Computed properties of CuFeOS (P3m1)

This crystal was built from CuFeOSe (P3m1; itself made from ZnO by substitution) by replacing Se by S.

PBE: plane-wave DFT, gave the structure
CHGNet 0.3.0: machine-learned potential, relaxed for itself
r2SCAN: meta-GGA DFT, at the PBE geometry

Computing times, on virtual CPUs of a shared Intel Xeon (Granite Rapids) server
Method | k-points | One run
PBE | 13×13×7 | 2.7 min on 1 CPU
r2SCAN | 13×13×7 | 2.8 min on 1 CPU
CHGNet 0.3.0 | n/a | under 1 s on 1 CPU
One run is the wall time to compute the 4-atom cell from scratch, at fixed geometry with those k-points, plus any analysis of its bands, orbitals and charges, which differs between methods.

The formation energy's elemental references include the S8 molecule. The Fermi velocity is from interpolated bands, which at times puts it 10 to 20% too low. The density of states is a broadened average over interpolated bands, and can be 20% or more from the value at the Fermi level itself. Bulk CuFeOS was computed with parallel spins. At its relaxed geometry under PBE, the lower of two antiparallel starts ends about 125 meV per magnetic atom lower, so the moment, gap and stability given are not the ground state's.

The crystal is trigonal (P3m1). Its primitive cell in extended XYZ format, in Å:
4
Lattice="3.4246 0 0 -1.7123 2.9658 0 0 0 5.7869" pbc="T T T"
O 1.712 0.989 2.261
Fe 0 0 2.726
Cu 1.712 0.989 0.229
S 0 0 4.973

Property | Method and value
Formation energy (eV/atom) | PBE gives −0.485
Spin moment per atom (μB) | PBE gives 1.09, r2SCAN gives 1.12
Volume per atom (Å³) | PBE gives 14.69, CHGNet 0.3.0 gives 15.20
Bulk modulus (GPa) | CHGNet 0.3.0 gives 76
Density of states at E_F (states/eV per atom) | PBE gives 0.65, r2SCAN gives 0.49
Mean Fermi velocity (10⁵ m/s) | PBE gives 1.8, r2SCAN gives 2.0

It has no band gap in PBE, and the states at the Fermi level are mainly Fe d.

At 0 K, CHGNet 0.3.0 finds it unstable, with imaginary vibration in a supercell of 32 atoms (down to 272i cm⁻¹).